Relaxed structures: KNaSbH

In KNaSbH, a fraction x of the Sb atoms was replaced by As. Every composition used one cell of 12 atoms with 3 of these sites, and the atoms and the lattice relaxed.

K3Na3Sb2AsH3 (R3), relaxed in PBEsol:
{"group": "R3", "cell": {"a": 9.139, "c": 13.274}, "sites": [["As", "3a", 0, 0, 0.1634], ["H", "3a", 0, 0, 0.2815], ["H", "3a", 0, 0, 0.6224], ["H", "3a", 0, 0, 0.962], ["K", "9b", 0.0005, 0.3336, 0.6609], ["Na", "9b", 0, 0.6815, 0.1585], ["Sb", "3a", 0, 0, 0.4897], ["Sb", "3a", 0, 0, 0.8292]]}

K3Na3SbAs2H3 (R3), relaxed in PBEsol:
{"group": "R3", "cell": {"a": 8.965, "c": 13.08}, "sites": [["As", "3a", 0, 0, 0.1588], ["As", "3a", 0, 0, 0.8322], ["H", "3a", 0, 0, 0.2785], ["H", "3a", 0, 0, 0.6265], ["H", "3a", 0, 0, 0.952], ["K", "9b", 0.003, 0.335, 0.6621], ["Na", "9b", 0.0139, 0.6805, 0.8266], ["Sb", "3a", 0, 0, 0.4921]]}
